Computed properties of Cs2Sr8Si3S5 (Fmm2)

Cs2Sr8Si3S5 was modelled from K2Sr8Si3S5 (Fmm2; itself made from KBa4Bi3O by substitution) by replacing K by Cs.

VASP relaxed the cell in r2SCAN, with PBE PAW potentials (Si, S, Sr_sv, Cs_sv), a 450 eV cutoff, Gaussian smearing of 0.1 eV. A copy was also relaxed with PBE (Quantum ESPRESSO) and the machine-learned potential MACE-MPA-0.

Computing times, on virtual CPUs of a shared server
Method | k-points | One run
r2SCAN (VASP) | 5×5×5 | not given
r2SCAN (GPAW) | 5×5×5 | not given
PBE (Quantum ESPRESSO) | 5×5×5 | 5.5 min on 16 CPUs
TPSS (Quantum ESPRESSO) | 5×5×5 | 6 min on 16 CPUs
MACE-MPA-0 | n/a | under 1 s on 1 CPU
One run is the wall time to compute the 18-atom cell from scratch, at fixed geometry with those k-points, plus any analysis of its bands, orbitals and charges, which differs between methods.

A machine-learned potential finds that this structure, once disturbed, distorts and gains at least 108 meV per atom. The density of states is a broadened average over interpolated bands, and can be 20% or more from the value at the Fermi level itself. The orbitals' densities at the program's own Fermi level add up to more than the r2SCAN density of states. Two such values in three are over 10% too low, and some by half. The formation energy's elemental references include the S8 molecule. The k-mesh alone can make changes of about 3% in the density of states, so its trend here is hardly resolved.

The crystal is orthorhombic, Fmm2 (No. 42), with a = 12.119 Å, b = 16.454 Å, c = 11.996 Å. Its sites are Si 8b (1/4, 1/4, 0.2639), 4a (0, 0, 0.3720); S 8c (0, 0.2518, 0.0304), 4a (0, 0, 0.5574), 8d (0.1618, 0, 0.0404); Cs 8d (0.3132, 0, 0.2683); Sr 16e (0.1814, 0.1388, 0.4954), 8c (0, 0.2916, 0.2937), 8c (0, 0.1053, 0.1477).

At 0 K, MACE-MPA-0 finds it unstable, with imaginary vibration at the zone centre (down to 26i cm⁻¹).

Formation energy (eV/atom): r2SCAN gives −1.116, PBE gives −0.949, MACE-MPA-0 gives −0.960
Volume per atom (Å³): r2SCAN gives 33.22, PBE gives 33.39, MACE-MPA-0 gives 32.40
Density of states within 0.4 eV of E_F (states/eV per atom): r2SCAN gives 0.45, PBE gives 0.46

It has no band gap in r2SCAN.